Computed properties of BaCaLi2Bi4 (Imma)

BaCaLi2Bi4 was modelled from BaMgBi2 (P4/nmm) by replacing 50% of the Ba by Ca in an ordered pattern, then replacing Mg by Li.

r2SCAN: meta-GGA DFT (VASP), gave the structure
PBEsol: plane-wave DFT (VASP), relaxed for itself
PET-OMAD-S: machine-learned potential, relaxed for itself

Computing times, on virtual CPUs of a shared AMD EPYC server
Method | k-points | One run
r2SCAN (VASP) | 5×5×5 | 5.1 min on 16 CPUs
PBEsol (VASP) | 5×5×5 | 3.1 min on 8 CPUs
PET-OMAD-S | n/a | under 1 s on 1 CPU
One run is the wall time to compute the 16-atom cell from scratch, at fixed geometry with those k-points, plus any analysis of its bands, orbitals and charges, which differs between methods.

A machine-learned potential finds that this structure, once disturbed, distorts and gains at least 31 meV per atom. In a related crystal, the density of states within 0.4 eV of E_F still moved on a denser k-mesh. The density of states is a broadened average over interpolated bands, and can be 20% or more from the value at the Fermi level itself.

Property | r2SCAN | PBEsol | PET-OMAD-S
Formation energy (eV/atom) | −0.644 | −0.565 | −0.584
Volume per atom (Å³) | 30.60 | 28.71 | 29.03
Density of states within 0.4 eV of E_F (states/eV per atom) | 0.60 | 0.61 | n/a

It has no band gap in r2SCAN, and the states at the Fermi level are mainly Bi p.

At 0 K, PET-OMAD-S finds it unstable, with imaginary vibration at the zone centre (down to 39i cm⁻¹).

The crystal is orthorhombic (Imma). Its primitive cell in fractional coordinates:
a, b, c = 6.561, 6.728, 12.046 Å; α, β, γ = 106.22°, 105.8°, 90°
Li 0.997 0 0
Li 0.503 0.5 0
Li 0.997 0.5 0
Li 0.503 0 0
Ca 0.869 0.869 0.2379
Ca 0.631 0.131 0.7621
Ba 0.3745 0.3745 0.249
Ba 0.1255 0.6255 0.751
Bi 0.25 0.2228 0.5
Bi 0.75 0.7772 0.5
Bi 0.25 0.7772 0.5
Bi 0.75 0.2228 0.5
Bi 0.1798 0.1798 0.8595
Bi 0.6773 0.6773 0.8546
Bi 0.3202 0.8202 0.1405
Bi 0.8227 0.3227 0.1454